Relaxed structures: Mo3S5Te

One point defect at a time was put into a sheet of Mo3S5Te: S vacancy (site 4 of 5); Mo vacancy (next to 6 S); Mo vacancy (next to 5 S and 1 Te). The perfect cell has 27 atoms. Its lattice was held, and the atoms relaxed.

A sheet of Mo3S5Te, relaxed in PBEsol:
27
Lattice="7.1989 6.2821 0 -9.023 3.1424 0 0 0 16.5707" pbc="T T F"
S -4.198 2.447 6.538
S -7.227 3.49 6.52
S 1.188 3.489 6.52
S -4.806 5.588 6.538
S 3.609 5.587 6.538
S 0.58 6.631 6.52
S -1.208 1.396 6.623
S -1.816 4.537 6.623
S -2.424 7.679 6.623
Mo -6.015 2.095 8.055
Mo 2.4 2.094 8.055
Mo -8.984 3.15 8.112
Mo -0.569 3.149 8.112
Mo -3.656 4.181 8.113
Mo 4.759 4.18 8.113
Mo 1.792 5.236 8.055
Mo -1.178 6.29 8.112
Mo 4.151 7.322 8.113
S -4.265 2.434 9.631
S -7.167 3.502 9.614
S 1.248 3.501 9.614
S -4.873 5.575 9.631
S 3.542 5.574 9.631
S 0.64 6.642 9.614
Te -1.211 1.395 10.059
Te -1.819 4.537 10.059
Te -2.427 7.678 10.059

A neutral S vacancy (site 4 of 5) in a sheet of Mo3S5Te, 27-atom cell, relaxed in PBEsol:
26
Lattice="7.1989 6.2821 0 -9.023 3.1424 0 0 0 16.5707" pbc="T T F"
S -4.173 2.459 6.536
S -7.238 3.525 6.522
S 1.191 3.452 6.522
S -4.796 5.59 6.505
S 3.637 5.585 6.536
S 0.569 6.628 6.528
S -1.829 4.509 6.626
S -2.446 7.7 6.626
S -1.203 1.397 6.666
Mo -6.008 2.118 8.044
Mo -6.567 5.247 8.033
Mo 1.807 5.217 8.044
Mo -0.562 3.147 8.146
Mo -8.978 3.154 8.146
Mo -3.685 4.216 8.08
Mo -1.216 6.283 8.103
Mo -4.277 7.279 8.08
Mo 4.151 7.322 8.134
S -4.283 2.481 9.62
S -7.107 3.542 9.61
S 1.319 3.485 9.61
S 3.543 5.524 9.62
S 0.631 6.641 9.585
Te -1.21 1.395 10.097
Te -1.887 4.556 10.064
Te -2.483 7.635 10.064

A neutral Mo vacancy (next to 6 S) in a sheet of Mo3S5Te, 27-atom cell, spin-polarized, relaxed in PBEsol:
26
Lattice="7.1989 6.2821 0 -9.023 3.1424 0 0 0 16.5707" pbc="T T F"
S -4.213 2.464 6.54
S -7.244 3.423 6.506
S 1.147 3.545 6.506
S 3.601 5.565 6.54
S 0.54 6.623 6.511
S -1.187 1.4 6.592
S -1.851 4.559 6.637
S -2.448 7.645 6.637
S -4.885 5.573 6.689
Mo -8.943 3.139 8.061
Mo -0.535 3.175 8.061
Mo -3.668 4.198 8.134
Mo 4.754 4.16 8.134
Mo 1.767 5.248 8.051
Mo -1.182 6.29 8.129
Mo 4.157 7.323 8.098
Mo 1.165 8.356 8.051
S -7.141 3.493 9.54
S 1.269 3.519 9.54
S -4.263 2.427 9.627
S 3.541 5.581 9.627
S 0.628 6.64 9.618
S -4.769 5.595 9.726
Te -1.177 1.402 10.021
Te -1.793 4.529 10.084
Te -2.406 7.695 10.084

A neutral Mo vacancy (next to 5 S and 1 Te) in a sheet of Mo3S5Te, 27-atom cell, spin-polarized, relaxed in PBEsol:
26
Lattice="7.1989 6.2821 0 -9.023 3.1424 0 0 0 16.5707" pbc="T T F"
S 1.216 3.496 6.526
S -1.759 4.548 6.549
S 3.601 5.586 6.54
S 0.609 6.635 6.526
S -1.177 1.376 6.595
S -4.14 2.43 6.645
S -7.125 3.51 6.566
S -4.759 5.625 6.645
S -2.402 7.709 6.595
Mo 2.447 2.142 8.099
Mo -0.594 3.138 8.06
Mo -8.94 3.158 8.114
Mo 4.776 4.226 8.106
Mo 1.791 5.235 8.069
Mo -1.204 6.291 8.06
Mo 4.184 7.285 8.106
Mo 1.246 8.35 8.099
S -7.113 3.512 9.629
S 1.188 3.525 9.614
S 0.594 6.598 9.614
S -4.252 2.338 9.709
Te -2.321 4.44 9.733
S 3.545 5.575 9.654
S -4.896 5.669 9.709
Te -1.192 1.42 10.058
Te -2.4 7.663 10.058
